Relaxed structures: HfZr3Si4

Shear strain was applied to HfZr3Si4 between [100] and [010]. The strain is the decrease of the right angle between them, in hundredths of a radian. Indices refer to the conventional cell of the ordered crystal (Pm). Only the atoms relaxed in the strained cells.

HfZr3Si4 (Pm), +1.2% shear strain between [100] and [010], relaxed in PBEsol (Quantum ESPRESSO):
8
Lattice="5.2598 0.0316 0.0008 -0.0226 -3.7675 0 0.0119 0.0001 -6.9153" pbc="T T T"
Si 1.908 0.011 -6.627
Zr 4.61 0.025 -5.702
Zr 1.963 -1.875 -4.675
Si 4.528 -1.857 -3.749
Si 0.735 0.005 -3.154
Zr 3.274 -3.745 -2.238
Hf 0.65 -1.877 -1.215
Si 3.349 -1.863 -0.298

HfZr3Si4 (Pm), +2.4% shear strain between [100] and [010], relaxed in PBEsol (Quantum ESPRESSO):
8
Lattice="5.2598 0.0631 0.0008 -0.0452 -3.7675 0 0.0119 0.0002 -6.9153" pbc="T T T"
Si 1.908 0.022 -6.627
Zr 4.61 0.049 -5.702
Zr 1.952 -1.866 -4.675
Si 4.516 -1.83 -3.749
Si 0.691 -3.758 -3.154
Zr 3.252 -3.722 -2.238
Hf 0.639 -1.87 -1.215
Si 3.338 -1.843 -0.299

HfZr3Si4 (Pm), +3.6% shear strain between [100] and [010], relaxed in PBEsol (Quantum ESPRESSO):
8
Lattice="5.2598 0.0947 0.0008 -0.0678 -3.7675 0 0.0119 0.0002 -6.9153" pbc="T T T"
Si 1.907 0.034 -6.627
Zr 4.61 0.073 -5.701
Zr 1.941 -1.857 -4.675
Si 4.504 -1.803 -3.749
Si 0.669 -3.753 -3.154
Zr 3.229 -3.699 -2.237
Hf 0.628 -1.863 -1.216
Si 3.328 -1.822 -0.299
